Crystal record: SbB7N8 (Cm)

This crystal was modelled from AlB7N8 (Cm; itself made from BN by substitution) by replacing Al by Sb.

We optimised the atoms and lattice with plane-wave PBE+D3(BJ) in VASP, keeping the symmetry.

Computing times, on virtual CPUs of a shared server
Method | k-points | One run
PBE+D3(BJ) (VASP) | 11×11×4 | 3 min on 6 CPUs
One run is the wall time to compute the 16-atom cell from scratch, at fixed geometry with those k-points, plus any analysis of its bands, orbitals and charges, which differs between methods.

An atom moved by 1.1 Å as the cell relaxed, so its bonds may not be those that it was built with. The cell's proportions changed by 35% as it relaxed. The density of states is a broadened average over interpolated bands, and can be 20% or more from the value at the Fermi level itself. The orbitals' densities at the program's own Fermi level add up to more than the PBE+D3(BJ) density of states. Two such values in three are over 10% too low, and some by half.

The crystal is monoclinic (Cm). Its primitive cell in extended XYZ format, in Å:
16
Lattice="0 -2.5587 0 -8.2952 1.2794 -0.6573 2.4931 0 -8.3769" pbc="T T T"
B 0.041 0 -0.805
B -3.216 -1.279 -1.16
B 0.61 -1.279 -2.914
B -3.354 0 -3.295
B 1.183 0 -5.017
B 1.87 -1.279 -7.097
B -1.201 0 -7.446
N 0.242 -1.279 -1.498
N -3.18 0 -1.86
N 0.798 0 -3.611
N -3.467 -1.279 -3.964
N 1.418 -1.279 -5.708
N -1.82 0 -6.161
N 2.123 0 -7.778
N -0.927 -1.279 -8.113
Sb -3.524 -1.279 -6.01

Method | Formation energy (eV/atom) | Volume per atom (Å³) | Density of states within 0.4 eV of E_F (states/eV per atom)
PBE+D3(BJ) | −0.911 | 11.37 | 0.05

It has no band gap in PBE+D3(BJ), and the states at the Fermi level are mainly N p. The tight-binding model GFN1-xTB has no result, as it relaxes the parent to another structure.